Relaxed structures: HfTiGe2Si2

In HfTiGe2Si2, every Ti atom was replaced by Zr, Nb or Ta. Each began in the structure of HfTiGe2Si2, and the atoms and the lattice relaxed within its symmetry.

HfZrGe2Si2 (C2), held on the lattice of HfTiGe2Si2, relaxed in PBE (VASP):
{"group": "C2", "cell": {"a": 5.055, "b": 8.638, "c": 5.108, "beta": 119.61}, "sites": [["Ge", "2a", 0, 0.8413, 0], ["Ge", "2b", 0, 0.5919, 0.5], ["Hf", "2b", 0, 0.2488, 0.5], ["Si", "2a", 0, 0.1596, 0], ["Si", "2b", 0, 0.9098, 0.5], ["Zr", "2a", 0, 0.4986, 0]]}
